Pt3Mg7 (Im-3m)

This crystal was derived from Pt3In7 (Im-3m) by replacing In by Mg.

The geometry is from r2SCAN (VASP, 450 eV cutoff) under symmetry constraints. Values from PBEsol (Quantum ESPRESSO) and the machine-learned potential MACE-MPA-0 follow a separate relaxation.

Computing times, on virtual CPUs of a shared Intel Xeon server
Method | k-points | One run
r2SCAN (VASP) | 5×5×5 | not given
PBEsol (Quantum ESPRESSO) | 5×5×5 | 2.6 min on 8 CPUs
OFR2 (VASP) | 5×5×5 | not given
MACE-MPA-0 | n/a | under 1 s on 1 CPU
One run is the wall time to compute the 20-atom cell from scratch, at fixed geometry with those k-points, plus any analysis of its bands, orbitals and charges, which differs between methods.

In a related crystal, the density of states within 0.4 eV of E_F still moved on a denser k-mesh. The density of states is a broadened average over interpolated bands, and can be 20% or more from the value at the Fermi level itself.

{"space_group": "Im-3m (No. 229)", "abc_angstrom": [9.223, 9.223, 9.223], "angles": [90, 90, 90], "sites": [["Mg", "12d", 0, 0.25, 0.5], ["Mg", "16f", 0.1568, 0.1568, 0.1568], ["Pt", "12e", 0, 0, 0.3444]]}

At 0 K, MACE-MPA-0 finds it unstable, with imaginary vibration at the zone centre (down to 39i cm⁻¹).

Property | r2SCAN | PBEsol | MACE-MPA-0
Formation energy (eV/atom) | −0.627 | −0.543 | −0.599
Volume per atom (Å³) | 19.62 | 19.57 | 20.13
Bulk modulus (GPa) | n/a | n/a | 65
Density of states within 0.4 eV of E_F (states/eV per atom) | 0.33 | 0.36 | n/a

It has no band gap in r2SCAN, and the states at the Fermi level are mainly Pt d and Pt p.